Relaxed structures: LaCdPS

In LaCdPS, every S atom was replaced by O, Se or Te. Each began in the structure of LaCdPS, and the atoms and the lattice relaxed within its symmetry.

LaCdPS (R-3m), relaxed in vdW-DF (SIESTA):
{"group": "R-3m", "cell": {"a": 4.603, "c": 34.748}, "sites": [["Cd", "6c", 0, 0, 0.3046], ["La", "6c", 0, 0, 0.1089], ["P", "6c", 0, 0, 0.3857], ["S", "6c", 0, 0, 0.1975]]}

LaCdPO (R-3m), relaxed in PBEsol (VASP):
{"group": "R-3m", "cell": {"a": 4.15, "c": 31.749}, "sites": [["Cd", "6c", 0, 0, 0.3028], ["La", "6c", 0, 0, 0.1204], ["O", "6c", 0, 0, 0.1937], ["P", "6c", 0, 0, 0.3912]]}

LaCdPSe (R-3m), unstable to distortion according to a learned potential, relaxed in PBEsol (VASP) (doubtful: two programs disagree under PBEsol):
{"group": "R-3m", "cell": {"a": 4.395, "c": 37.624}, "sites": [["Cd", "6c", 0, 0, 0.3073], ["La", "6c", 0, 0, 0.0962], ["P", "6c", 0, 0, 0.3802], ["Se", "6c", 0, 0, 0.2026]]}

LaCdPTe (R-3m), relaxed in PBEsol (VASP):
{"group": "R-3m", "cell": {"a": 4.402, "c": 41.651}, "sites": [["Cd", "6c", 0, 0, 0.3098], ["La", "6c", 0, 0, 0.0859], ["P", "6c", 0, 0, 0.3758], ["Te", "6c", 0, 0, 0.2062]]}

LaCdPTe (R-3m), relaxed in vdW-DF (SIESTA):
{"group": "R-3m", "cell": {"a": 4.552, "c": 44.071}, "sites": [["Cd", "6c", 0, 0, 0.3107], ["La", "6c", 0, 0, 0.0849], ["P", "6c", 0, 0, 0.375], ["Te", "6c", 0, 0, 0.2091]]}

LaCdPSe (R-3m), held on the lattice of LaCdPS, relaxed in r2SCAN (VASP):
{"group": "R-3m", "cell": {"a": 4.517, "c": 34.034}, "sites": [["Cd", "6c", 0, 0, 0.3045], ["La", "6c", 0, 0, 0.1037], ["P", "6c", 0, 0, 0.3835], ["Se", "6c", 0, 0, 0.1971]]}

LaCdPSe (R-3m), held on the lattice of LaCdPS, relaxed in PBEsol (VASP):
{"group": "R-3m", "cell": {"a": 4.465, "c": 33.335}, "sites": [["Cd", "6c", 0, 0, 0.3042], ["La", "6c", 0, 0, 0.1033], ["P", "6c", 0, 0, 0.3845], ["Se", "6c", 0, 0, 0.1962]]}
